Trigonal Ni2Ag3Cu11 from first principles

This crystal was derived from Co2Ag3Cu11 (P3m1; itself made from Cu by substitution) by replacing Co by Ni.

LDA: plane-wave DFT (VASP), gave the structure
PET-OMat-S: machine-learned potential, relaxed for itself

Computing times, on virtual CPUs of a shared server
Method | k-points | One run
LDA (VASP) | 14×14×1 | 2.2 min on 6 CPUs
PET-OMat-S | n/a | under 1 s on 1 CPU
One run is the wall time to compute the 16-atom cell from scratch, at fixed geometry with those k-points, plus any analysis of its bands, orbitals and charges, which differs between methods.

The density of states is a broadened average over interpolated bands, and can be 20% or more from the value at the Fermi level itself. The properties listed below are for a state with no moment on Ni.

The crystal is trigonal (P3m1). Its primitive cell in POSCAR format:
Ni2Ag3Cu11
1.0
0 1.2932 -2.2399
0 1.2932 2.2399
32.9673 0 0
Ni Cu Ag
2 11 3
Direct
0 0 0.4908
0 0 0.8784
0 0 0.0126
0.3333 0.6667 0.0724
0 0 0.1323
0.6667 0.3333 0.1922
0 0 0.2522
0.3333 0.6667 0.3121
0 0 0.3721
0.6667 0.3333 0.4321
0.3333 0.6667 0.5493
0.6667 0.3333 0.6851
0 0 0.7444
0 0 0.6172
0.3333 0.6667 0.8121
0.6667 0.3333 0.9448

Property | LDA | PET-OMat-S
Formation energy (eV/atom) | 0.111 | 0.106
Volume per atom (Å³) | 11.94 | 12.90
Bulk modulus (GPa) | n/a | 135
Density of states within 0.4 eV of E_F (states/eV per atom) | 0.44 | n/a

It has no band gap in LDA, and the states at the Fermi level are mainly Ni d and Cu d.

At 0 K, PET-OMat-S finds no imaginary vibration at the zone centre. In LDA it is unstable against its elements.